Crystal record: Y3CuPbS7 (P63)

Y3CuPbS7 was modelled from Y3CuSnS7 (P63) by replacing Sn by Pb.

Method
Our DFT code relaxed the cell in HSE06, with our DFT code's soft PAW datasets, plane waves to 420 eV, Gaussian smearing of 0.02 eV, and energies, forces and stresses corrected to twice the k-points along each axis by r2SCAN's change. That geometry also served for r2SCAN+SOC (our DFT code). A copy was also relaxed with r2SCAN (our DFT code) and the machine-learned potential PET-MAD-S 1.6.

Computing times, on virtual CPUs of a shared AMD EPYC server
Method | k-points | One run
HSE06 (our DFT code) | 2×2×3 | 2.7 min on 2 CPUs
r2SCAN (our DFT code) | 3×3×4 | 2 min on 2 CPUs
mBEEF (VASP) | 3×3×4 | not given
r2SCAN+SOC (our DFT code) | 3×3×4 | 3.3 min on 6 CPUs
r2SCANh (VASP) | 2×2×2 | not given
PET-MAD-S 1.6 | n/a | under 1 s on 1 CPU
One run is the wall time to compute the 24-atom cell from scratch, at fixed geometry with those k-points, plus any analysis of its bands, orbitals and charges, which differs between methods. Semilocal runs correct the energies, forces and stresses of HSE06 (our DFT code) for a coarse k-mesh, and a single run's time leaves them out.

The formation energy's elemental references include the S8 molecule. The HSE06 k-mesh is coarse, which can put its gap about 0.05 eV off.

Structure
{"space_group": "P63 (No. 173)", "abc_angstrom": [9.727, 9.727, 6.333], "angles": [90, 90, 120], "sites": [["S", "2b", 0.3333, 0.6667, 0.1723], ["S", "6c", 0.5185, 0.0784, 0.2547], ["S", "6c", 0.118, 0.2626, 0.4153], ["Cu", "2a", 0, 0, 0.3752], ["Y", "6c", 0.153, 0.3596, 0.0028], ["Pb", "2b", 0.6667, 0.3333, 0.0599]]}

Pb has 4 S at 2.45 to 2.48 Å.

Properties
Property | HSE06 | r2SCAN | r2SCAN+SOC | PET-MAD-S 1.6
Band gap (eV) | 1.57 | 0.73 | 0.88 | n/a
Formation energy (eV/atom) | −1.517 | −1.596 | n/a | −1.595
Volume per atom (Å³) | 21.62 | 21.80 | n/a | 21.74
Bulk modulus (GPa) | n/a | n/a | n/a | 62
Harmonic-mean electron mass (m_e) | n/a | 0.520 | 0.547 | n/a
Harmonic-mean hole mass (m_e) | n/a | 0.93 | 0.96 | n/a

In HSE06 the gap is direct.

Stability
At 0 K, HSE06 finds no imaginary vibration at the zone centre.